Relaxed structures: SnGe2Si2

Hydrostatic pressure was applied to SnGe2Si2. The atoms and the lattice relaxed at each pressure.

SnGe2Si2 (R3m), at 1 GPa, relaxed in PBE:
{"group": "R3m", "cell": {"a": 4.099, "c": 50.192}, "sites": [["Ge", "3a", 0, 0, 0.2509], ["Ge", "3a", 0, 0, 0.4502], ["Ge", "3a", 0, 0, 0.6003], ["Ge", "3a", 0, 0, 0.9966], ["Si", "3a", 0, 0, 0.2029], ["Si", "3a", 0, 0, 0.4021], ["Si", "3a", 0, 0, 0.6484], ["Si", "3a", 0, 0, 0.7985], ["Sn", "3a", 0, 0, 0.0498], ["Sn", "3a", 0, 0, 0.8505]]}

SnGe2Si2 (R3m), at 2 GPa, relaxed in PBE:
{"group": "R3m", "cell": {"a": 4.079, "c": 49.959}, "sites": [["Ge", "3a", 0, 0, 0.0034], ["Ge", "3a", 0, 0, 0.3997], ["Ge", "3a", 0, 0, 0.5497], ["Ge", "3a", 0, 0, 0.7491], ["Si", "3a", 0, 0, 0.2015], ["Si", "3a", 0, 0, 0.3516], ["Si", "3a", 0, 0, 0.5979], ["Si", "3a", 0, 0, 0.7971], ["Sn", "3a", 0, 0, 0.1495], ["Sn", "3a", 0, 0, 0.9502]]}

SnGe2Si2 (R3m), at 4 GPa, relaxed in PBE:
{"group": "R3m", "cell": {"a": 4.042, "c": 49.534}, "sites": [["Ge", "3a", 0, 0, 0.251], ["Ge", "3a", 0, 0, 0.4503], ["Ge", "3a", 0, 0, 0.6003], ["Ge", "3a", 0, 0, 0.9965], ["Si", "3a", 0, 0, 0.203], ["Si", "3a", 0, 0, 0.4021], ["Si", "3a", 0, 0, 0.6485], ["Si", "3a", 0, 0, 0.7984], ["Sn", "3a", 0, 0, 0.0496], ["Sn", "3a", 0, 0, 0.8504]]}
